Relaxed structures: SiO2

In SiO2, one Si atom in 16 (site 2 of 4) was replaced by V or Nb. All runs used one cell of 48 atoms, in which the atoms and the lattice relaxed.

V substituting for Si (site 2 of 4) in SiO2 (P1), 1 in 16, spin-polarized, relaxed in PBEsol:
48
Lattice="-6.5117 6.9782 0.5712 6.0791 3.523 -6.3835 -7.147 -3.4471 -5.7313" pbc="T T T"
O -1.873 1.395 -11.442
Si -5.25 5.543 -10.689
O -6.492 6.577 -10.688
V -1.514 2.855 -10.523
O -2.726 3.655 -9.558
O -0.182 2.558 -9.367
O -4.701 5.346 -9.156
O -5.133 2.722 -9
O -9.469 5.185 -9.005
Si -4.065 3.916 -8.677
Si -8.916 3.722 -8.501
O 1.367 3.814 -7.567
O -3.632 3.972 -7.134
O -8.511 3.784 -6.942
Si 5.858 3.48 -6.378
Si 1.014 3.576 -6.002
O -0.272 2.582 -5.918
O -1.829 9.337 -5.786
O -5.182 2.516 -5.62
Si -3.995 3.614 -5.6
O -2.05 0.595 -5.481
Si -8.891 3.605 -5.374
O 1.359 7.518 -5.445
O -7.012 0.596 -5.285
O -10.13 2.556 -5.254
O 2.32 2.96 -5.259
O 0.649 4.973 -5.267
O -3.58 7.403 -5.227
Si -1.444 2.024 -4.947
O -2.653 3.099 -4.848
O -4.535 4.936 -4.842
O -9.357 5.029 -4.751
Si -2.988 8.856 -4.758
Si -6.388 1.979 -4.677
O -7.573 3.089 -4.576
Si -2.54 -0.611 -4.475
Si 0.865 6.327 -4.426
Si -4.131 6.318 -4.126
O -3.854 -0.133 -3.669
O -0.508 6.745 -3.687
O -0.812 1.727 -3.464
O -5.427 6.949 -3.414
O -5.77 1.65 -3.193
Si -0.208 0.253 -3.07
O -2.961 6.078 -3.013
O -7.857 6.106 -2.82
Si -5.135 0.205 -2.742
O 0.227 0.22 -1.523

Nb substituting for Si (site 2 of 4) in SiO2 (P1), 1 in 16, spin-polarized, relaxed in PBEsol:
48
Lattice="-6.4447 6.7666 0.5594 6.1547 3.5582 -6.43 -7.3152 -3.5423 -5.8848" pbc="T T T"
O -2.152 1.28 -11.756
O -6.561 6.376 -10.951
Si -5.292 5.356 -10.947
Nb -1.448 2.622 -10.607
O -4.634 5.157 -9.464
O 0.046 2.474 -9.424
O -2.802 3.119 -9.388
O -9.629 4.95 -9.179
O -5.319 2.612 -9.121
Si -4.174 3.733 -8.789
Si -9.036 3.508 -8.665
O 1.415 3.893 -7.633
O -3.921 4.041 -7.232
O -8.611 3.602 -7.112
Si 5.839 3.469 -6.474
Si 1.045 3.564 -6.087
O -0.21 2.524 -6.025
O -1.694 9.035 -5.838
O -5.189 2.392 -5.711
Si -4.057 3.543 -5.706
O -2.039 0.53 -5.621
O -10.277 2.37 -5.489
Si -8.987 3.366 -5.549
O 1.452 7.422 -5.499
O -6.749 0.286 -5.403
O 2.368 2.961 -5.379
O 0.667 4.914 -5.277
O -3.48 7.166 -5.254
Si -1.433 1.97 -5.106
O -2.63 3.054 -5.117
Si -6.383 1.769 -4.822
O -7.693 2.73 -4.802
O -9.366 4.778 -4.835
O -4.554 4.766 -4.774
Si -2.895 8.632 -4.822
Si -2.532 -0.648 -4.577
Si 0.909 6.275 -4.45
Si -4.057 6.143 -4.111
O -3.77 -0.1 -3.682
O -0.476 6.702 -3.746
O -0.891 1.695 -3.579
O -5.311 6.853 -3.401
O -5.832 1.544 -3.289
Si -0.241 0.25 -3.146
O -7.732 5.832 -2.999
O -2.876 5.913 -3.003
Si -5.088 0.169 -2.774
O 0.099 0.183 -1.578
